Triclinic Ta10MoW from first principles

This crystal was modelled from Ta5Mo (C2/m) by replacing 50% of the Mo by W in an ordered pattern.

Our DFT code relaxed the cell in PBEsol, with our DFT code's soft PAW datasets, plane waves to 420 eV, Gaussian smearing of 0.1 eV. A copy was also relaxed with the hybrid HSE06 (our DFT code), the machine-learned potential PET-OMat-S and r2SCAN (our DFT code).

Computing times, on virtual CPUs of a shared AMD EPYC server
Method | k-points | One run
PBEsol (our DFT code) | 7×6×5 | 1.8 min on 1 CPU
r2SCAN-L (VASP) | 7×6×5 | not given
r2SCAN (our DFT code) | 7×6×5 | 64 s on 2 CPUs
HSE06 (our DFT code) | 7×6×5 | 1.9 min on 8 CPUs
HISS (our DFT code) | 7×6×5 | 1.9 min on 8 CPUs
PET-OMat-S | n/a | under 1 s on 1 CPU
One run is the wall time to compute the 12-atom cell from scratch, at fixed geometry with those k-points, plus any analysis of its bands, orbitals and charges, which differs between methods.

PBEsol: This metal's shear constants change too much with the k-mesh or smearing to give. HSE06 tends to make a metal's bands too wide and its moments too large, so a GGA is often nearer to measurement. The density of states is a broadened average over interpolated bands, and can be 20% or more from the value at the Fermi level itself.

Property | Method and value
Formation energy (eV/atom) | PBEsol gives −0.045, HSE06 gives −0.062, PET-OMat-S gives −0.047, r2SCAN gives −0.048
Volume per atom (Å³) | PBEsol gives 17.25, HSE06 gives 17.67, PET-OMat-S gives 17.84, r2SCAN gives 17.62
Bulk modulus (GPa) | PBEsol gives 220, PET-OMat-S gives 195, r2SCAN gives 214
Density of states within 0.4 eV of E_F (states/eV per atom) | PBEsol gives 1.11, HSE06 gives 0.90, r2SCAN gives 1.07

It has no band gap in PBEsol, and the states at the Fermi level are mainly Ta d. It has none in HSE06 or HISS either.

At 0 K, PBEsol finds no imaginary vibration at the zone centre.

The crystal is triclinic (P-1). Its primitive cell in fractional coordinates:
a, b, c = 5.412, 6.459, 7.121 Å; α, β, γ = 103.14°, 69.58°, 72.72°
W 0.5 0.75 0.5
Mo 0.5 0.25 0.5
Ta 0.0018 0.9986 0.9981
Ta 0.9982 0.5014 0.0019
Ta 0.5029 0.0818 0.8271
Ta 0.5025 0.5805 0.8274
Ta 0.4975 0.9195 0.1726
Ta 0.4971 0.4182 0.1729
Ta 0.9868 0.8382 0.3367
Ta 0.985 0.3369 0.3362
Ta 0.015 0.1631 0.6638
Ta 0.0132 0.6618 0.6633